Trigonal AgTlO2 from first principles

This crystal was built from AgInO2 (R-3m) by replacing In by Ga, then replacing Ga by Tl.

How was it computed?
VASP relaxed the cell in r2SCAN, with PBE PAW potentials (O, Ag, Tl_d), a 520 eV cutoff, Gaussian smearing of 0.1 eV. A copy was also relaxed with PBEsol (VASP) and the machine-learned potential SevenNet-0.

Computing times, on virtual CPUs of a shared Intel Xeon server
Method | k-points | One run
r2SCAN (VASP) | 13×13×13 | 4.4 min on 1 CPU
PBEsol (VASP) | 13×13×13 | 1.7 min on 1 CPU
r2SCAN+D3(BJ) (VASP) | 13×13×13 | 3.4 min on 2 CPUs
SevenNet-0 | n/a | under 1 s on 1 CPU
One run is the wall time to compute the 4-atom cell from scratch, at fixed geometry with those k-points, plus any analysis of its bands, orbitals and charges, which differs between methods.

The density of states is a broadened average over interpolated bands, and can be 20% or more from the value at the Fermi level itself.

Where are the atoms?
The crystal is trigonal (R-3m). Its primitive cell in extended XYZ format, in Å:
4
Lattice="3.4312 0 0 -1.7156 -2.9715 0 0 1.981 -6.4016" pbc="T T T"
O 1.716 -0.99 -4.333
O 0 0 -2.069
Ag 0 0 0
Tl 1.716 0.99 -3.201

What is known of its stability?
At 0 K, local-orbital BLYP in the program SIESTA finds no imaginary vibration at the zone centre, though SevenNet-0 finds a vibration that is very soft or unstable.

What does the calculation predict?
Formation energy (eV/atom): r2SCAN gives −0.586, PBEsol gives −0.515, SevenNet-0 gives −0.519
Volume per atom (Å³): r2SCAN gives 16.32, PBEsol gives 16.14, SevenNet-0 gives 17.10
Bulk modulus (GPa): r2SCAN gives 105, PBEsol gives 102, SevenNet-0 gives 82
Density of states at E_F (states/eV per atom): r2SCAN gives 0.23, PBEsol gives 0.25

It has no band gap in r2SCAN, and the states at the Fermi level are mainly Ag d and O p.

What has been measured?
The measured lattice constant a is 3.568 Å (quoted by Sheets et al., 2006), while r2SCAN gives 3.431 Å. The measured lattice constant c is 18.818 Å (quoted by Sheets et al., 2006), while r2SCAN gives 19.205 Å. The measured volume per atom is 17.29 Å³ (quoted by Sheets et al., 2006), while r2SCAN gives 16.32 Å³.